Sc4In2AsTe (Cmmm)

This crystal was modelled from Sc4Bi3Te (Cmmm) by replacing 33.3% of the Bi by As in an ordered pattern, then replacing Bi by In.

We optimised the atoms and lattice with plane-wave PBEsol, keeping the symmetry. For comparison we relaxed it with the hybrid HSE06 and the machine-learned potential PET-OMat-S.

Computing times, on virtual CPUs of a shared AMD EPYC server
Method | k-points | One run
PBEsol | 5×5×9 | 36 s on 1 CPU
r2SCAN | 5×5×9 | 35 s on 1 CPU
HSE06 | 4×4×7 | 35 s on 4 CPUs
HISS | 4×4×7 | 41 s on 4 CPUs
PET-OMat-S | n/a | under 1 s on 1 CPU
One run is the wall time to compute the 8-atom cell from scratch, at fixed geometry with those k-points, plus any analysis of its bands, orbitals and charges, which differs between methods.

A machine-learned potential finds that this structure, once disturbed, distorts and gains at least 31 meV per atom. HSE06 tends to make a metal's bands too wide and its moments too large, so a GGA is often nearer to measurement. The density of states is a broadened average over interpolated bands, and can be 20% or more from the value at the Fermi level itself.

data_Sc4In2AsTe
_symmetry_space_group_name_H-M 'Cmmm'
_symmetry_Int_Tables_number 65
_cell_length_a 8.542
_cell_length_b 11.452
_cell_length_c 3.817
_cell_angle_alpha 90
_cell_angle_beta 90
_cell_angle_gamma 90
loop_
_atom_site_label
_atom_site_fract_x
_atom_site_fract_y
_atom_site_fract_z
Sc1 0.274 0 0
Sc2 0 0.2608 0.5
Te1 0 0 0.5
As1 0 0.5 0.5
In1 0.25 0.25 0

Formation energy (eV/atom): PBEsol gives −0.680, HSE06 gives −0.753, PET-OMat-S gives −0.630
Volume per atom (Å³): PBEsol gives 23.34, HSE06 gives 24.21, PET-OMat-S gives 24.40
Bulk modulus (GPa): PBEsol gives 67, PET-OMat-S gives 57
Density of states at E_F (states/eV per atom): PBEsol gives 0.69, HSE06 gives 0.56
Shear modulus (GPa): PBEsol gives 17, PET-OMat-S gives 13
Debye temperature from elasticity (K): PBEsol gives 207, PET-OMat-S gives 186

It has no band gap in PBEsol, and the states at the Fermi level are mainly Sc d and In p. It has none in HSE06 or HISS either.

At 0 K, PBEsol finds no imaginary vibration at the zone centre, though HSE06 finds almost no stiffness against one strain.